Relaxed structures from a DFT study of interstitial Ru in YOF (R-3m)

They can include metastable forms and reference structures, such as a clean host or a free molecule. Learned potentials proposed many of the starting structures, and made any amorphous part.

A periodic cell (F44O44RuY44, charge +2), relaxed in r2SCAN:
133
Lattice="-1.8981 -1.0959 12.5995 -11.3886 2.1917 -6.2998 3.7962 -10.9587 -6.2998" pbc="T T T"
O -7.579 -8.763 -10.295
O -5.684 -7.675 -8.598
O -7.607 -4.386 -8.605
Y -5.704 -5.493 -8.065
Y -7.584 -8.76 -8.028
Y -3.803 -8.75 -8.04
F -1.868 -9.853 -6.992
F -7.571 -6.569 -6.968
F -3.791 -6.577 -6.994
F -9.496 -3.269 -6.983
F -7.601 -8.772 -5.595
F -0.007 -8.764 -5.606
F -3.782 -8.742 -5.61
F -9.474 -5.472 -5.597
F -5.657 -5.483 -5.608
F -1.929 -5.489 -5.609
F -7.583 -2.16 -5.611
F -9.486 1.078 -5.617
Y -5.775 -3.334 -4.743
Y -5.694 -9.858 -4.577
Y -7.594 -6.589 -4.567
Y -3.795 -6.582 -4.56
Y 0.005 -6.592 -4.561
Y -9.504 -3.282 -4.559
Y -7.599 0.006 -4.562
Y -1.899 -9.841 -4.542
Y 1.906 -9.848 -4.536
O -5.684 -7.662 -4.01
O 1.887 -7.666 -4.003
O -1.907 -7.648 -3.997
O -7.572 -4.372 -3.995
O -3.797 -4.189 -4.002
O -5.524 -1.193 -4.007
O -9.47 -1.093 -4.001
Ru -3.797 -2.192 -3.15
O -5.712 -9.852 -2.299
O 1.913 -9.851 -2.279
O -1.895 -9.839 -2.295
O -7.597 -6.564 -2.295
O -3.799 -6.555 -2.299
O 0.003 -6.562 -2.282
O -9.481 -3.292 -2.287
O -5.526 -3.188 -2.296
O -2.07 -3.191 -2.293
O -3.797 -0.195 -2.3
O -11.372 0.001 -2.285
O -7.571 -0.008 -2.306
Y -9.49 -7.656 -1.734
Y -5.707 -7.682 -1.739
Y -1.885 -7.678 -1.728
Y 1.906 -7.664 -1.725
Y -7.602 -4.384 -1.74
Y 0.005 -4.389 -1.738
Y -9.501 -1.1 -1.731
Y -3.799 -4.477 -1.557
Y -5.773 -1.046 -1.557
Y -1.819 -1.049 -1.558
F -7.61 -8.774 -0.702
F -3.801 -8.764 -0.691
F 0.005 -8.769 -0.67
F -9.483 -5.474 -0.704
F -5.721 -5.454 -0.697
F -1.875 -5.457 -0.687
F -7.58 -2.219 -0.694
F -0.01 -2.222 -0.69
F -9.471 1.097 -0.687
F -3.797 -2.187 -0.445
F 0.025 -10.983 0.695
F -9.513 -7.677 0.667
F -5.7 -7.667 0.669
F -1.895 -7.673 0.691
F -3.789 -4.451 0.734
F -7.607 -4.385 0.678
F 0.007 -4.386 0.696
F -9.486 -1.097 0.678
F -1.841 -1.065 0.736
F -5.748 -1.049 0.735
Y -7.602 -8.773 1.724
Y -3.81 -8.76 1.727
Y 0.012 -8.755 1.738
Y -9.5 -5.485 1.727
Y -5.714 -5.492 1.744
Y -11.379 -2.187 1.73
Y -7.609 -2.19 1.746
Y -1.885 -5.49 1.762
Y -3.79 -2.187 1.79
Y 0.017 -2.192 1.759
O -5.699 -9.875 2.281
O -1.897 -9.883 2.298
O 1.902 -9.873 2.294
O -7.608 -6.586 2.278
O -3.8 -6.598 2.294
O 0.016 -6.584 2.299
O -9.508 -3.288 2.284
O -5.699 -3.287 2.254
O -1.888 -3.289 2.3
O -11.399 0.005 2.286
O -7.608 0.019 2.295
O -3.791 0.01 2.303
O -3.788 -8.789 3.996
O -0.011 -8.776 4.009
O -5.7 -5.489 3.996
O -1.884 -5.498 4.004
O -11.41 -2.194 4
O -7.603 -2.189 3.998
O -3.792 -2.191 4.045
Y -3.796 -6.596 4.541
Y -9.508 -3.286 4.539
Y -5.702 -3.292 4.509
Y -7.607 0.011 4.537
Y -1.9 -9.856 4.559
Y -0.001 -6.579 4.576
Y -1.882 -3.288 4.552
Y -11.376 -0.005 4.559
Y -3.778 0.013 4.555
F -0.04 -10.955 5.607
F -1.913 -7.697 5.608
F -7.65 -4.413 5.562
F -3.744 -4.43 5.564
F -0.005 -4.381 5.62
F -9.499 -1.093 5.602
F -1.884 -1.094 5.62
F -5.703 -1.026 5.564
F -5.695 -3.288 6.744
F -0.022 -6.575 6.986
F -1.911 -3.26 6.992
F -7.618 -0.022 6.986
Y -3.719 -4.433 7.856
Y -5.693 -1.003 7.855
Y -1.89 -1.094 8.039
O -1.921 -5.47 8.604
O -3.966 -2.292 8.595
O -1.919 -1.106 10.294

A periodic cell (F44O44RuY44, charge +4, atomic moments summing to 1.9 μB), relaxed in r2SCAN:
133
Lattice="-1.8981 -1.0959 12.5995 -11.3886 2.1917 -6.2998 3.7962 -10.9587 -6.2998" pbc="T T T"
O -7.581 -8.763 -10.299
O -5.687 -7.677 -8.609
O -7.604 -4.387 -8.602
Y -3.809 -8.743 -8.059
Y -5.706 -5.505 -8.076
Y -7.574 -8.764 -8.037
F -1.836 -9.854 -7.011
F -7.558 -6.568 -6.955
F -3.798 -6.587 -6.999
F -9.472 -3.26 -6.967
F -7.593 -8.775 -5.6
F -3.759 -8.757 -5.621
F 0.001 -8.756 -5.603
F -9.465 -5.459 -5.585
F -5.632 -5.494 -5.586
F -1.963 -5.488 -5.59
F -7.56 -2.129 -5.585
F -9.509 1.068 -5.634
Y -5.839 -3.388 -4.806
Y -5.678 -9.875 -4.589
Y -3.79 -6.652 -4.583
Y -7.592 -6.599 -4.564
Y -7.666 0.046 -4.599
Y -1.883 -9.849 -4.533
Y 1.909 -9.837 -4.526
Y 0.012 -6.599 -4.543
Y -9.522 -3.276 -4.546
O -5.683 -7.681 -4.017
O -1.899 -7.659 -3.988
O 1.889 -7.664 -3.993
O -7.573 -4.366 -3.969
O -3.818 -4.082 -4.003
O -5.369 -1.279 -4.035
O -9.483 -1.087 -3.999
Ru -3.796 -2.193 -3.149
O -5.707 -9.863 -2.307
O 1.921 -9.85 -2.277
O -1.883 -9.844 -2.294
O -7.601 -6.571 -2.292
O -3.8 -6.565 -2.312
O 0.02 -6.577 -2.264
O -9.497 -3.287 -2.276
O -5.419 -3.153 -2.292
O -2.221 -3.108 -2.265
O -3.775 -0.301 -2.297
O -11.371 -0.003 -2.288
O -7.539 -0.021 -2.345
Y -5.719 -7.71 -1.743
Y -1.869 -7.7 -1.719
Y 1.923 -7.676 -1.713
Y -9.491 -7.646 -1.738
Y -7.657 -4.412 -1.708
Y 0.071 -4.428 -1.704
Y -9.505 -1.095 -1.729
Y -3.814 -4.567 -1.49
Y -5.798 -1.027 -1.505
Y -1.754 -0.996 -1.496
F -7.619 -8.787 -0.717
F -3.797 -8.78 -0.69
F 0.009 -8.786 -0.652
F -9.489 -5.472 -0.701
F -5.743 -5.436 -0.707
F -1.862 -5.427 -0.712
F -0.032 -2.253 -0.716
F -7.558 -2.24 -0.717
F -9.449 1.088 -0.7
F -3.821 -2.177 -0.473
F 0.049 -11.003 0.706
F -9.525 -7.678 0.654
F -5.704 -7.652 0.65
F -1.898 -7.659 0.689
F -3.793 -4.461 0.743
F -7.616 -4.383 0.684
F 0.008 -4.391 0.7
F -9.468 -1.112 0.667
F -1.837 -1.055 0.738
F -5.757 -1.046 0.741
Y -7.618 -8.762 1.711
Y -3.826 -8.739 1.717
Y 0.024 -8.728 1.741
Y -9.51 -5.482 1.735
Y -11.374 -2.193 1.727
Y -5.728 -5.491 1.753
Y -1.888 -5.491 1.774
Y -7.608 -2.2 1.753
Y -3.793 -2.187 1.791
Y 0.005 -2.191 1.769
O -5.715 -9.861 2.262
O -1.895 -9.874 2.31
O 1.907 -9.866 2.29
O -7.617 -6.587 2.275
O -3.811 -6.594 2.292
O 0.012 -6.574 2.305
O -9.509 -3.285 2.286
O -5.696 -3.288 2.256
O -1.894 -3.286 2.295
O -11.382 -0.001 2.274
O -7.6 0.013 2.296
O -3.781 0.005 2.299
O -3.796 -8.78 3.986
O -0.011 -8.757 4.015
O -5.71 -5.485 3.998
O -1.891 -5.493 4.003
O -11.398 -2.2 3.997
O -7.597 -2.193 4.003
O -3.796 -2.191 4.042
Y -3.812 -6.589 4.531
Y -9.497 -3.288 4.529
Y -5.698 -3.292 4.507
Y -1.883 -3.279 4.545
Y -11.358 -0.012 4.544
Y -7.603 0.011 4.524
Y -3.764 0.012 4.545
Y -1.904 -9.788 4.581
Y -0.016 -6.563 4.587
F -0.061 -10.945 5.585
F -1.936 -7.682 5.619
F -7.654 -4.425 5.56
F -3.733 -4.435 5.556
F -0.023 -4.367 5.63
F -9.501 -1.088 5.597
F -1.875 -1.095 5.613
F -5.698 -1.017 5.556
F -5.669 -3.303 6.769
F -0.042 -6.567 6.997
F -1.935 -3.238 7.014
F -7.63 -0.055 7.012
Y -3.693 -4.453 7.803
Y -5.676 -0.914 7.789
Y -1.833 -1.067 8.005
O -1.951 -5.458 8.642
O -4.074 -2.328 8.593
O -1.918 -1.113 10.265

A periodic cell (F44O44RuY44, atomic moments summing to 2 μB), relaxed in r2SCAN:
133
Lattice="-1.8981 -1.0959 12.5995 -11.3886 2.1917 -6.2998 3.7962 -10.9587 -6.2998" pbc="T T T"
O -7.581 -8.763 -10.294
O -5.692 -7.671 -8.589
O -7.604 -4.388 -8.606
Y -7.59 -8.764 -8.027
Y -3.801 -8.757 -8.03
Y -5.701 -5.486 -8.049
F -1.91 -9.845 -6.968
F -7.596 -6.575 -6.987
F -3.796 -6.572 -6.987
F -9.497 -3.29 -6.991
F -7.596 -8.765 -5.609
F -3.803 -8.756 -5.61
F -0.001 -8.771 -5.614
F -9.494 -5.482 -5.619
F -5.705 -5.494 -5.633
F -1.887 -5.498 -5.632
F -7.614 -2.192 -5.635
F -9.484 1.097 -5.609
Y -5.749 -3.317 -4.669
Y -5.699 -9.855 -4.568
Y 1.904 -9.856 -4.551
Y -1.903 -9.849 -4.556
Y -7.599 -6.582 -4.567
Y -3.799 -6.569 -4.559
Y 0.004 -6.585 -4.57
Y -9.5 -3.288 -4.567
Y -7.591 0.001 -4.556
O -5.698 -7.666 -4.006
O -1.901 -7.661 -4.008
O 1.895 -7.672 -4.012
O -7.61 -4.393 -4.021
O -3.798 -4.386 -4.035
O -9.486 -1.099 -4.004
O -5.703 -1.091 -4.033
Ru -3.796 -2.192 -3.15
O -5.702 -9.858 -2.293
O 1.903 -9.858 -2.286
O -1.901 -9.85 -2.297
O -7.591 -6.574 -2.293
O -3.798 -6.59 -2.283
O -0.002 -6.575 -2.297
O -9.488 -3.289 -2.293
O -5.7 -3.29 -2.263
O -1.889 -3.292 -2.269
O -11.383 0.002 -2.284
O -7.61 0.01 -2.278
O -3.795 0.003 -2.264
Y -9.484 -7.665 -1.734
Y -5.698 -7.677 -1.735
Y -1.896 -7.674 -1.735
Y 1.896 -7.667 -1.736
Y -7.589 -4.381 -1.744
Y -0.003 -4.385 -1.745
Y -9.497 -1.097 -1.732
Y -3.796 -4.444 -1.632
Y -5.748 -1.062 -1.634
Y -1.844 -1.067 -1.632
F -7.589 -8.765 -0.681
F -3.798 -8.764 -0.686
F -0.001 -8.762 -0.69
F -9.487 -5.482 -0.691
F -5.703 -5.498 -0.67
F -1.887 -5.496 -0.67
F -7.613 -2.189 -0.67
F 0.021 -2.192 -0.666
F -9.494 1.101 -0.679
F -3.782 -2.196 -0.454
F 0.009 -10.94 0.669
F -9.487 -7.672 0.687
F -5.694 -7.676 0.689
F -1.896 -7.674 0.686
F -7.598 -4.386 0.68
F -3.789 -4.436 0.728
F 0 -4.384 0.686
F -9.496 -1.09 0.688
F -5.732 -1.065 0.725
F -1.852 -1.072 0.733
Y -7.591 -8.772 1.735
Y -3.8 -8.764 1.734
Y 0.004 -8.761 1.734
Y -9.493 -5.483 1.726
Y -5.699 -5.489 1.738
Y -1.89 -5.489 1.747
Y -11.382 -2.191 1.731
Y -7.602 -2.188 1.737
Y 0.013 -2.192 1.749
Y -3.791 -2.189 1.773
O -5.693 -9.863 2.296
O 1.897 -9.864 2.292
O -1.897 -9.848 2.283
O -7.597 -6.58 2.286
O -3.794 -6.589 2.296
O 0.007 -6.581 2.292
O -9.497 -3.29 2.283
O -5.701 -3.29 2.264
O -1.886 -3.293 2.3
O -11.391 0.001 2.292
O -7.606 0.012 2.293
O -3.795 0.011 2.3
O -3.795 -8.777 4.008
O 0.004 -8.772 4.006
O -5.695 -5.491 4
O -1.885 -5.492 4.006
O -11.394 -2.189 4.003
O -7.605 -2.187 3.999
O -3.789 -2.189 4.035
Y -9.504 -3.288 4.55
Y -5.7 -3.291 4.526
Y -1.896 -9.869 4.559
Y -3.791 -6.589 4.555
Y 0.005 -6.583 4.567
Y -1.889 -3.292 4.562
Y -11.38 0 4.566
Y -7.601 0.009 4.552
Y -3.792 0.009 4.562
F 0.011 -10.945 5.632
F -1.892 -7.683 5.609
F -7.639 -4.408 5.565
F -3.757 -4.415 5.573
F 0.006 -4.39 5.611
F -9.491 -1.096 5.612
F -1.892 -1.093 5.619
F -5.702 -1.045 5.572
F -5.708 -3.29 6.753
F 0.003 -6.581 6.978
F -1.878 -3.29 6.969
F -7.605 0.017 6.969
Y -3.743 -4.418 7.932
Y -5.696 -1.035 7.931
Y -1.902 -1.098 8.043
O -1.882 -5.49 8.577
O -3.791 -2.188 8.562
O -1.881 -1.087 10.32

A periodic cell (F44O44RuY44, charge -2), relaxed in r2SCAN:
133
Lattice="-1.8981 -1.0959 12.5995 -11.3886 2.1917 -6.2998 3.7962 -10.9587 -6.2998" pbc="T T T"
O -7.635 -8.794 -10.363
O -5.778 -7.679 -8.762
O -7.599 -4.406 -8.572
Y -7.611 -8.768 -8.078
Y -5.744 -5.558 -8.004
Y -3.907 -8.737 -7.91
F -1.74 -10.003 -7.064
F -7.666 -6.595 -7.007
F -9.504 -3.302 -6.986
F -5.168 -7.38 -6.47
Ru -2.071 -7.414 -6.314
F -3.882 -9.54 -5.766
F 0.042 -8.89 -5.563
F -7.599 -8.809 -5.625
F -9.485 -5.475 -5.63
F -5.787 -5.309 -5.567
F -7.593 -2.189 -5.595
F -9.485 1.106 -5.616
Y -3.965 -6.543 -4.673
Y 0.028 -6.48 -4.687
Y -1.931 -9.909 -4.61
Y 1.881 -9.864 -4.592
Y -7.582 -6.592 -4.592
Y -9.472 -3.282 -4.567
Y -5.685 -3.25 -4.567
Y -7.591 0.044 -4.525
O -1.984 -7.633 -4.159
O -3.722 -4.365 -4.085
O 1.914 -7.66 -4.036
O -7.606 -4.376 -3.995
O -9.495 -1.079 -4.016
O -5.7 -1.066 -3.998
O -5.752 -7.744 -3.939
O -5.699 -9.886 -2.252
O 1.872 -9.857 -2.335
O -1.899 -9.82 -2.324
O -7.59 -6.562 -2.303
O -3.819 -6.562 -2.285
O -0.038 -6.59 -2.326
O -9.464 -3.278 -2.305
O -5.668 -3.308 -2.323
O -1.901 -3.281 -2.293
O -11.441 -0.017 -2.346
O -7.602 -0.009 -2.273
O -3.736 -0.03 -2.343
Y -9.471 -7.671 -1.778
Y 1.858 -7.671 -1.778
Y -1.927 -7.65 -1.809
Y -3.777 -4.39 -1.771
Y -1.884 -1.109 -1.764
Y -5.691 -7.675 -1.723
Y -7.578 -4.384 -1.742
Y 0.011 -4.388 -1.7
Y -9.501 -1.089 -1.745
Y -5.69 -1.094 -1.747
F -9.659 1.032 -0.798
F -7.59 -8.766 -0.716
F -3.8 -8.763 -0.662
F 0.001 -8.769 -0.717
F -9.491 -5.48 -0.698
F -5.712 -5.479 -0.677
F -1.892 -5.471 -0.702
F -7.58 -2.211 -0.695
F -3.82 -2.188 -0.703
F 0.005 -2.189 -0.686
F -1.929 -1.103 0.639
F -0.012 -10.949 0.683
F -9.482 -7.669 0.659
F -5.703 -7.671 0.693
F -1.891 -7.666 0.652
F -7.605 -4.382 0.683
F -3.813 -4.386 0.65
F 0.002 -4.377 0.697
F -9.463 -1.108 0.701
F -5.73 -1.14 0.707
Y -7.602 -8.77 1.686
Y 0.015 -8.764 1.69
Y -9.479 -5.478 1.744
Y -1.9 -5.488 1.712
Y -3.814 -2.209 1.724
Y -0.025 -2.199 1.718
Y -3.804 -8.739 1.802
Y -5.706 -5.505 1.757
Y -11.373 -2.202 1.764
Y -7.599 -2.202 1.769
Y -9.508 1.058 1.759
O 1.941 -9.881 2.234
O 0.024 -6.571 2.249
O -5.672 -9.838 2.306
O -1.916 -9.836 2.306
O -7.597 -6.569 2.281
O -3.795 -6.553 2.275
O -9.466 -3.288 2.343
O -5.708 -3.33 2.316
O -1.93 -3.291 2.253
O -11.391 -0.023 2.311
O -3.81 -0.039 2.279
O -7.598 -0.089 2.428
O 0.098 -8.799 3.879
O -1.817 -5.454 3.944
O -3.809 -2.174 3.974
O -3.782 -8.693 4.136
O -5.747 -5.542 4.067
O -11.339 -2.178 4.066
O -7.6 -2.212 4.059
Y 0.047 -6.566 4.528
Y -1.903 -3.29 4.546
Y -3.811 0.002 4.525
Y -1.836 -9.867 4.574
Y -9.475 -3.299 4.597
Y -5.727 -3.289 4.568
Y -11.38 -0.007 4.58
Y -7.592 -0.001 4.606
Y -3.752 -6.432 4.651
F 0.034 -10.952 5.579
F -7.601 -4.363 5.619
F 0.033 -4.358 5.603
F -3.902 -4.21 5.554
F -5.685 -1.069 5.597
F -1.92 -1.078 5.586
F -1.336 -7.898 5.661
F -9.465 -1.089 5.666
F -2.55 -5.832 6.526
F 0.108 -6.479 7.048
F -1.854 -3.254 6.962
F -5.731 -3.235 6.999
F -7.569 0.012 7.021
Y -3.715 -4.382 7.993
Y -5.681 -1.083 8.033
Y -1.876 -1.1 8.011
O -3.762 -2.208 8.548
O -1.836 -5.417 8.753
O -1.888 -1.103 10.288

A periodic cell (F44O44RuY44, charge -1, atomic moments summing to 1 μB), relaxed in r2SCAN:
133
Lattice="-1.8981 -1.0959 12.5995 -11.3886 2.1917 -6.2998 3.7962 -10.9587 -6.2998" pbc="T T T"
O -7.629 -8.801 -10.364
O -5.788 -7.707 -8.769
O -7.604 -4.39 -8.577
Y -7.605 -8.772 -8.068
Y -3.901 -8.765 -8.006
Y -5.753 -5.537 -8.031
F -1.821 -10.065 -7.017
F -7.627 -6.594 -6.992
F -9.499 -3.292 -6.977
F -4.907 -7.137 -6.628
Ru -2.034 -7.495 -6.323
F -3.82 -9.054 -5.568
F 0.11 -8.888 -5.596
F -7.599 -8.788 -5.626
F -9.492 -5.475 -5.622
F -7.588 -2.191 -5.605
F -9.481 1.1 -5.622
F -5.818 -5.309 -5.53
Y -1.892 -9.918 -4.591
Y 1.898 -9.872 -4.574
Y -7.604 -6.568 -4.571
Y -3.942 -6.54 -4.63
Y 0.045 -6.494 -4.589
Y -9.488 -3.282 -4.559
Y -5.69 -3.261 -4.567
Y -7.592 0.02 -4.55
O -1.939 -7.603 -4.147
O -3.724 -4.383 -4.072
O -5.756 -7.701 -3.979
O 1.911 -7.657 -4.016
O -7.627 -4.358 -3.977
O -9.496 -1.09 -4.017
O -5.699 -1.077 -4.003
O -5.682 -9.867 -2.281
O 1.892 -9.859 -2.31
O -1.897 -9.816 -2.322
O -7.6 -6.561 -2.289
O -3.814 -6.572 -2.293
O -0.019 -6.582 -2.299
O -9.492 -3.271 -2.286
O -5.672 -3.317 -2.321
O -1.894 -3.275 -2.281
O -11.405 -0.002 -2.314
O -7.612 -0.011 -2.288
O -3.762 -0.027 -2.327
Y -9.484 -7.672 -1.757
Y -1.916 -7.644 -1.783
Y -3.779 -4.389 -1.755
Y -5.691 -1.114 -1.75
Y -5.696 -7.667 -1.733
Y 1.879 -7.673 -1.749
Y -7.594 -4.381 -1.733
Y 0.025 -4.371 -1.693
Y -9.502 -1.093 -1.738
Y -1.884 -1.092 -1.742
F -7.585 -8.763 -0.715
F -3.793 -8.76 -0.67
F -0.004 -8.762 -0.7
F -9.497 -5.472 -0.684
F -5.701 -5.478 -0.678
F -1.895 -5.47 -0.697
F -7.577 -2.204 -0.695
F -3.815 -2.198 -0.703
F 0.01 -2.186 -0.681
F -9.555 1.079 -0.72
F -0.014 -10.943 0.685
F -9.491 -7.671 0.664
F -5.698 -7.67 0.685
F -1.896 -7.666 0.66
F -7.595 -4.382 0.684
F -3.803 -4.385 0.667
F -0.008 -4.383 0.702
F -5.705 -1.167 0.729
F -9.463 -1.097 0.69
F -1.927 -1.111 0.654
Y -7.61 -8.774 1.678
Y 0 -8.764 1.72
Y -9.49 -5.475 1.736
Y -1.897 -5.479 1.726
Y -3.805 -2.204 1.731
Y -0.013 -2.198 1.723
Y -9.493 1.077 1.749
Y -3.805 -8.749 1.774
Y -5.705 -5.508 1.751
Y -11.366 -2.187 1.764
Y -7.592 -2.209 1.754
O -5.679 -9.851 2.287
O 1.911 -9.867 2.264
O -1.919 -9.839 2.312
O -7.608 -6.567 2.274
O -3.788 -6.56 2.284
O 0.005 -6.578 2.276
O -9.478 -3.292 2.315
O -5.701 -3.342 2.323
O -1.913 -3.285 2.276
O -7.588 -0.062 2.346
O -11.382 -0.009 2.298
O -3.792 -0.023 2.291
O 0.047 -8.787 3.957
O -1.841 -5.439 3.987
O -7.594 -2.196 4.028
O -3.809 -2.157 3.976
O -3.829 -8.721 4.116
O -5.734 -5.566 4.073
O -11.331 -2.168 4.067
Y 0.02 -6.57 4.548
Y -3.803 0.009 4.545
Y -1.861 -9.896 4.58
Y -3.76 -6.446 4.606
Y -9.473 -3.289 4.589
Y -5.715 -3.29 4.568
Y -1.903 -3.268 4.556
Y -11.37 0.002 4.572
Y -7.585 0.005 4.575
F -3.861 -4.215 5.507
F 0.041 -10.975 5.575
F -1.674 -7.75 5.556
F -7.586 -4.362 5.607
F 0.015 -4.356 5.626
F -9.453 -1.078 5.648
F -5.692 -1.081 5.599
F -1.916 -1.089 5.603
F -2.991 -6.003 6.735
F 0.029 -6.523 7.003
F -5.697 -3.254 7.009
F -1.882 -3.284 6.981
F -7.568 0.014 7.003
Y -3.735 -4.344 8.048
Y -5.688 -1.083 8.033
Y -1.877 -1.09 8.023
O -3.768 -2.169 8.578
O -1.804 -5.42 8.748
O -1.876 -1.099 10.296

A periodic cell (F44O44RuY44, charge +1, atomic moments summing to 1 μB), relaxed in r2SCAN:
133
Lattice="-1.8981 -1.0959 12.5995 -11.3886 2.1917 -6.2998 3.7962 -10.9587 -6.2998" pbc="T T T"
O -7.58 -8.762 -10.287
O -5.697 -7.661 -8.59
O -7.606 -4.389 -8.613
Y -5.703 -5.48 -8.057
Y -7.591 -8.761 -8.021
Y -3.815 -8.739 -8.032
F -1.891 -9.849 -6.99
F -7.579 -6.564 -6.97
F -3.795 -6.56 -6.988
F -9.49 -3.303 -6.987
F -7.614 -8.762 -5.592
F -0.002 -8.783 -5.611
F -3.793 -8.734 -5.611
F -9.486 -5.485 -5.598
F -5.669 -5.455 -5.608
F -1.906 -5.495 -5.61
F -7.637 -2.184 -5.65
F -9.492 1.112 -5.613
Y -5.773 -3.268 -4.718
Y -5.701 -9.845 -4.576
Y -1.902 -9.844 -4.553
Y -7.597 -6.577 -4.565
Y 0.017 -6.604 -4.568
Y -3.795 -6.546 -4.555
Y -9.505 -3.288 -4.559
Y -7.627 0.026 -4.574
Y 1.906 -9.862 -4.543
O -5.753 -1.058 -4.067
O -1.907 -7.653 -4.008
O 1.9 -7.682 -4.01
O -5.685 -7.646 -4.016
O -7.579 -4.366 -4.002
O -3.775 -4.215 -3.993
O -9.495 -1.1 -3.998
Ru -3.796 -2.193 -3.15
O 1.904 -9.861 -2.278
O -5.706 -9.843 -2.304
O -1.898 -9.843 -2.303
O -7.591 -6.559 -2.298
O 0.006 -6.594 -2.291
O -3.79 -6.547 -2.304
O -9.482 -3.294 -2.286
O -5.563 -3.184 -2.313
O -3.818 -0.17 -2.307
O -11.391 0.003 -2.275
O -7.635 0.03 -2.28
O -1.84 -3.326 -2.233
Y -9.487 -7.669 -1.735
Y -5.696 -7.664 -1.743
Y -1.89 -7.677 -1.733
Y 1.905 -7.674 -1.731
Y -7.575 -4.371 -1.749
Y 0.033 -4.409 -1.726
Y -9.514 -1.095 -1.729
Y -3.743 -4.439 -1.582
Y -1.821 -1.116 -1.583
Y -5.804 -1.03 -1.632
F -7.599 -8.762 -0.701
F 0.001 -8.783 -0.668
F -3.8 -8.738 -0.706
F -9.47 -5.485 -0.707
F -5.695 -5.445 -0.704
F -7.596 -2.205 -0.696
F 0.043 -2.2 -0.65
F -9.503 1.115 -0.67
F -1.874 -5.523 -0.648
F -3.742 -2.227 -0.446
F 0 -10.993 0.703
F -9.505 -7.683 0.67
F -5.696 -7.654 0.667
F -1.895 -7.7 0.706
F -3.782 -4.454 0.743
F -7.592 -4.384 0.671
F 0.004 -4.397 0.7
F -9.488 -1.09 0.679
F -5.728 -1.062 0.705
F -1.841 -1.075 0.747
Y -7.6 -8.764 1.731
Y -3.806 -8.761 1.733
Y 0.001 -8.774 1.743
Y -9.493 -5.485 1.721
Y -5.701 -5.488 1.738
Y -11.366 -2.193 1.728
Y -7.6 -2.186 1.734
Y -1.886 -5.498 1.764
Y -3.79 -2.19 1.785
Y 0.008 -2.193 1.761
O -1.906 -9.892 2.304
O 1.896 -9.879 2.298
O -5.701 -9.844 2.291
O -7.6 -6.577 2.278
O -3.797 -6.596 2.303
O 0.01 -6.595 2.304
O -9.489 -3.291 2.274
O -5.698 -3.284 2.255
O -1.891 -3.298 2.309
O -11.398 0.006 2.285
O -7.606 0.019 2.281
O -3.796 0.002 2.304
O -3.788 -8.786 4.008
O -0.01 -8.792 4.015
O -5.695 -5.482 3.996
O -1.885 -5.499 4.019
O -11.386 -2.188 3.998
O -7.601 -2.182 3.99
O -3.794 -2.195 4.045
Y -9.5 -3.286 4.538
Y -5.702 -3.289 4.515
Y -7.606 0.019 4.536
Y -1.9 -9.892 4.555
Y -3.793 -6.594 4.553
Y 0.006 -6.593 4.576
Y -1.892 -3.294 4.566
Y -11.376 0 4.558
Y -3.791 0.009 4.562
F -0.027 -10.983 5.608
F -1.903 -7.705 5.61
F -7.651 -4.403 5.552
F -3.763 -4.418 5.594
F -0.003 -4.39 5.62
F -9.496 -1.083 5.598
F -1.898 -1.095 5.628
F -5.71 -1.025 5.558
F -5.749 -3.255 6.746
F -7.619 0.044 6.948
F 0.011 -6.594 6.969
F -1.896 -3.274 6.994
Y -3.688 -4.45 7.93
Y -5.749 -1.04 7.882
Y -1.916 -1.108 8.048
O -1.857 -5.509 8.579
O -3.928 -2.296 8.611
O -1.913 -1.114 10.301
